Li3Ni4O4F3 (I4/mmm)

The starting structure is Materials Project mp-752750.

VASP relaxed the atoms and the lattice in PBE+U, with PBE PAW potentials (Li_sv, O, F, Ni_pv), a 520 eV cutoff, Gaussian smearing of 0.05 eV, U = 6.2 eV on Ni d and 8×4×8 k-points along the computed cell's own vectors. r2SCAN was run once at that geometry, with no U, from the same starting spins. The spins are collinear and spin–orbit coupling is left out, so no moment has an orbital part. An atom's moment is the part within a sphere round it, so the atoms' moments needn't add up to the cell's. In a test, such moments on V to Ni lay typically 0.2 to 0.4 μB from measured ordered moments. In a test, a search of spin orders like the one below ended with antiparallel spins for three in four known antiferromagnets, and with parallel ones for seven in eight ferromagnets.

Computing times, on virtual CPUs of a shared server
Method | k-points | Work | Runs | Total CPU time
PBE+U (VASP) | 8×4×8 | 1 cell of 28 atoms, relaxed | 8 | 25 h
r2SCAN (VASP) | 8×4×8 | 1 cell of 28 atoms, fixed geometry | 1 | 20 h
A total includes any relaxation, mostly from another method's geometry, and further runs for band edges, spin states, other properties or references, whose cells and meshes can differ.

The PBE+U formation energy is against the pure elements, each relaxed by the same method but with no U on Ni. It includes the fitted corrections of Wang et al. (2021) that the Materials Project uses: −0.687 eV for each O, −0.462 eV for each F and −2.541 eV for each Ni. In a test on known compounds, such values lay typically 0.05 eV per atom from measured enthalpies, and over 0.18 in one case of ten. It doesn't show whether the crystal is stable against other compounds.

Net spin moment of the 28-atom cell: PBE+U gives 0.00 μB, r2SCAN gives 0.00 μB
Formation energy: PBE+U gives −2.052 eV/atom
Volume: PBE+U gives 9.02 Å³ per atom

In PBE+U the state given has antiparallel spins that cancel, and a gap at the computed k-points. Its spins started with sizes of 3 μB on Ni. The cell was doubled to hold this order. The crystal was first relaxed from a start with parallel spins, and two other patterns of signs were then tried at that geometry. The lower lay 66 meV per atom of Ni below the first state, so it was relaxed in its turn and is the one given. The first had parallel spins, with a net moment of 16.00 μB for this cell. An order that wasn't tried may lie lower. The relaxation kept the symmetry of the atoms and their starting spins. Any distortions of under 0.02 Å were then averaged out.

The crystal is tetragonal (I4/mmm). Its 28-atom cell in fractional coordinates:
a, b, c = 2.949, 5.899, 14.664 Å; α, β, γ = 95.77°, 84.23°, 90°
Li 0.0695 0.4653 0.861
Li 0.9305 0.0347 0.139
Li 0.5 0.25 0
Li 0.0695 0.9653 0.861
Li 0.9305 0.5347 0.139
Li 0.5 0.75 0
O 0.1401 0.4299 0.7197
O 0.7136 0.1432 0.5728
O 0.2864 0.3568 0.4272
O 0.8599 0.0701 0.2803
O 0.1401 0.9299 0.7197
O 0.7136 0.6432 0.5728
O 0.2864 0.8568 0.4272
O 0.8599 0.5701 0.2803
F 0.5674 0.2163 0.8652
F 0.4326 0.2837 0.1348
F 0 0 0
F 0.5674 0.7163 0.8652
F 0.4326 0.7837 0.1348
F 0 0.5 0
Ni 0.6413 0.1793 0.7173
Ni 0.2133 0.3934 0.5734
Ni 0.7867 0.1066 0.4266
Ni 0.3587 0.3207 0.2827
Ni 0.6413 0.6793 0.7173
Ni 0.2133 0.8934 0.5734
Ni 0.7867 0.6066 0.4266
Ni 0.3587 0.8207 0.2827

Spin moments in μB, in the same order of atoms:
PBE+U: 0.00 0.00 0.00 0.00 0.00 0.00 0.03 0.01 −0.01 −0.03 −0.03 −0.01 0.01 0.03 0.02 −0.02 0.00 −0.02 0.02 0.00 1.75 1.74 −1.74 −1.75 −1.75 −1.74 1.74 1.75
r2SCAN: 0.00 0.00 0.00 0.00 0.00 0.00 0.05 0.01 −0.01 −0.05 −0.05 −0.01 0.01 0.05 0.02 −0.02 0.00 −0.02 0.02 0.00 1.61 1.60 −1.60 −1.61 −1.61 −1.60 1.60 1.61